Relaxed structures: Zn5S4Se

A uniaxial stress strained Zn5S4Se along [11-20]. Positive strain is tensile. Indices refer to the conventional cell of the ordered crystal (R3m). The atoms and the rest of the lattice relaxed, so that the only stress is the imposed one.

Zn5S4Se (R3m), -0.75% uniaxial strain along [11-20], relaxed in PBE (VASP):
{"group": "Cm", "cell": {"a": 6.757, "b": 3.86, "c": 16.091, "beta": 97.99}, "sites": [["S", "2a", 0.0487, 0, 0.1483], ["S", "2a", 0.2823, 0.5, 0.3447], ["S", "2a", 0.3148, 0, 0.952], ["S", "2a", 0.4182, 0.5, 0.755], ["Se", "2a", 0.0187, 0.5, 0.5488], ["Zn", "2a", 0.2327, 0.5, 0.1966], ["Zn", "2a", 0.2663, 0, 0.8036], ["Zn", "2a", 0.3699, 0.5, 0.6077], ["Zn", "2a", 0.4663, 0, 0.393], ["Zn", "2a", 0.4988, 0.5, 0.0003]]}

Zn5S4Se (R3m), -1.5% uniaxial strain along [11-20], relaxed in PBE (VASP):
{"group": "Cm", "cell": {"a": 6.776, "b": 3.831, "c": 16.111, "beta": 97.95}, "sites": [["S", "2a", 0.0477, 0, 0.1482], ["S", "2a", 0.2827, 0.5, 0.3446], ["S", "2a", 0.3121, 0, 0.9518], ["S", "2a", 0.4184, 0.5, 0.7549], ["Se", "2a", 0.0214, 0.5, 0.5486], ["Zn", "2a", 0.2329, 0.5, 0.1968], ["Zn", "2a", 0.2652, 0, 0.8037], ["Zn", "2a", 0.3711, 0.5, 0.6078], ["Zn", "2a", 0.4678, 0, 0.3931], ["Zn", "2a", 0.4974, 0.5, 0.0004]]}

Zn5S4Se (R3m), -2.25% uniaxial strain along [11-20], relaxed in PBE (VASP):
{"group": "Cm", "cell": {"a": 6.795, "b": 3.802, "c": 16.131, "beta": 97.91}, "sites": [["S", "2a", 0.0465, 0, 0.1481], ["S", "2a", 0.2829, 0.5, 0.3445], ["S", "2a", 0.3093, 0, 0.9517], ["S", "2a", 0.4189, 0.5, 0.7548], ["Se", "2a", 0.0241, 0.5, 0.5485], ["Zn", "2a", 0.2331, 0.5, 0.1969], ["Zn", "2a", 0.2645, 0, 0.8038], ["Zn", "2a", 0.3723, 0.5, 0.608], ["Zn", "2a", 0.4693, 0, 0.3932], ["Zn", "2a", 0.4958, 0.5, 0.0006]]}

Zn5S4Se (R3m), -2.25% uniaxial strain along [11-20], other dimensions held, relaxed in PBE (VASP):
{"group": "Cm", "cell": {"a": 6.736, "b": 3.802, "c": 16.073, "beta": 98.03}, "sites": [["S", "2a", 0.0474, 0, 0.1481], ["S", "2a", 0.2826, 0.5, 0.3445], ["S", "2a", 0.3113, 0, 0.9517], ["S", "2a", 0.4185, 0.5, 0.7548], ["Se", "2a", 0.0217, 0.5, 0.5483], ["Zn", "2a", 0.2332, 0.5, 0.1969], ["Zn", "2a", 0.2652, 0, 0.8039], ["Zn", "2a", 0.3714, 0.5, 0.6081], ["Zn", "2a", 0.4683, 0, 0.3932], ["Zn", "2a", 0.4972, 0.5, 0.0006]]}
